La2Pt3Hg3 (Amm2)

The starting structure is that of Au3Cd (P6_3/mmc), with Cd replaced by La and Au replaced by equal parts of Pt and Hg in one ordered arrangement.

The geometry is from r2SCAN (VASP, 450 eV cutoff) under symmetry constraints. Values from PBEsol (VASP) and the machine-learned potential PET-OMAD-S follow a separate relaxation.

Computing times, on virtual CPUs of a shared Intel Xeon server
Method | k-points | One run
r2SCAN (VASP) | 8×7×7 | not given
r2SCAN (GPAW) | 8×7×7 | 12 min on 8 CPUs
PBEsol (VASP) | 8×7×7 | not given
PET-OMAD-S | n/a | under 1 s on 1 CPU
One run is the wall time to compute the 8-atom cell from scratch, at fixed geometry with those k-points, plus any analysis of its bands, orbitals and charges, which differs between methods.

The density of states is a broadened average over interpolated bands, and can be 20% or more from the value at the Fermi level itself. The k-mesh alone can make changes of about 3% in the density of states, so its trend here is hardly resolved.

The crystal is orthorhombic (Amm2). Its primitive cell in extended XYZ format, in Å:
8
Lattice="0 4.575 0 -3.0824 0 6.5496 3.0824 0 6.5496" pbc="T T T"
La 0 2.288 4.226
La 0 0 9.465
Pt -1.565 0 5.521
Pt 1.565 0 5.521
Pt 0 2.288 11.375
Hg 0 0 1.692
Hg 1.451 2.288 7.299
Hg -1.451 2.288 7.299

Property | Method and value
Formation energy (eV/atom) | r2SCAN gives −0.722, PBEsol gives −0.650, PET-OMAD-S gives −0.686
Volume per atom (Å³) | r2SCAN gives 23.09, PBEsol gives 22.12, PET-OMAD-S gives 22.07
Bulk modulus (GPa) | PET-OMAD-S gives 84
Density of states at E_F (states/eV per atom) | r2SCAN gives 0.48, PBEsol gives 0.53

It has no band gap in r2SCAN.

At 0 K, PET-OMAD-S finds no imaginary vibration in a supercell of 64 atoms.